Relaxed structures: Ta3Nb2C5

One point defect at a time was put into Ta3Nb2C5: C vacancy (site 1 of 3); C vacancy (site 2 of 3); Ta-on-Nb antisite. The perfect cell has 30 atoms. Its lattice was held, and the atoms relaxed.

Ta3Nb2C5 (C2/m), relaxed in LDA (VASP):
{"group": "C2/m", "cell": {"a": 10.39, "b": 3.128, "c": 7.669, "beta": 119.53}, "sites": [["C", "2a", 0, 0, 0], ["C", "4i", 0.0979, 0.5, 0.3994], ["C", "4i", 0.1992, 0, 0.8013], ["Nb", "4i", 0.2008, 0, 0.3025], ["Ta", "2c", 0, 0, 0.5], ["Ta", "4i", 0.099, 0.5, 0.9006]]}

A neutral C vacancy (site 1 of 3) in Ta3Nb2C5 (C2/m), 30-atom cell, relaxed in LDA (VASP):
29
Lattice="5.1949 -4.6923 -0.0008 5.1949 4.6923 -0.0008 -3.7791 0 6.6737" pbc="T T T"
C 5.183 -1.554 0.013
C 5.183 1.554 0.013
Ta 3.742 0 0.603
Ta 3.778 -3.119 0.668
Ta 3.778 3.119 0.668
C 2.374 -1.558 1.335
C 7.563 0 1.331
C 2.374 1.558 1.335
Nb 6.191 -1.619 1.973
Nb 0.946 0 2.029
Nb 6.191 1.619 1.973
C 4.705 -3.118 2.666
C 4.705 3.118 2.666
Ta 8.503 0 3.326
Ta 3.256 -1.613 3.372
Ta 3.256 1.613 3.372
C 1.906 -3.132 4
C 1.914 0 4.001
C 1.906 3.132 4
Nb 0.485 -1.568 4.653
Nb 5.7 0 4.711
Nb 0.485 1.568 4.653
C 4.247 -1.556 5.333
C 4.247 1.556 5.333
C -0.956 0 5.36
Ta 2.825 -3.092 6.012
Ta 2.817 0 6.011
Ta 2.825 3.092 6.012
C 6.606 0 6.656

A neutral C vacancy (site 2 of 3) in Ta3Nb2C5 (C2/m), 30-atom cell, relaxed in LDA (VASP):
{"group": "C2/m", "cell": {"a": 10.39, "b": 9.385, "c": 7.669, "beta": 119.53}, "sites": [["C", "4g", 0, 0.3323, 0], ["C", "4i", 0.0993, 0.5, 0.4019], ["C", "4i", 0.1988, 0, 0.8024], ["C", "8j", 0.0982, 0.1656, 0.3969], ["C", "8j", 0.1996, 0.3337, 0.8022], ["Nb", "4i", 0.2069, 0, 0.308], ["Nb", "8j", 0.2021, 0.333, 0.3025], ["Ta", "2c", 0, 0, 0.5], ["Ta", "4h", 0, 0.3304, 0.5], ["Ta", "4i", 0.0999, 0.5, 0.9026], ["Ta", "8j", 0.1021, 0.1727, 0.8943]]}

A neutral Ta-on-Nb antisite in Ta3Nb2C5 (C2/m), 30-atom cell, relaxed in LDA (VASP):
30
Lattice="5.1949 -4.6923 -0.0008 5.1949 4.6923 -0.0008 -3.7791 0 6.6737" pbc="T T T"
Ta 3.792 -3.125 0.666
Ta 3.792 0 0.669
Ta 3.792 3.125 0.666
C 2.375 -1.563 1.326
C 7.569 0 1.325
C 2.375 1.563 1.326
Nb 6.138 -1.57 2.013
Nb 0.941 0 2.012
Nb 6.138 1.57 2.013
C 4.703 -3.128 2.666
C 4.707 0 2.675
C 4.703 3.128 2.666
Ta 3.297 -1.569 3.334
Ta -1.886 0 3.332
Ta 3.297 1.569 3.334
C 1.9 -3.137 4.012
C 1.909 0 4.006
C 1.9 3.137 4.012
Nb 0.472 -1.557 4.654
Ta 5.666 0 4.655
Nb 0.472 1.557 4.654
C 4.244 -1.556 5.342
C -0.959 0 5.348
C 4.244 1.556 5.342
Ta 2.828 -3.123 6.012
Ta 2.816 0 6.015
Ta 2.828 3.123 6.012
C 1.415 -1.564 6.671
C 6.607 0 6.662
C 1.415 1.564 6.671
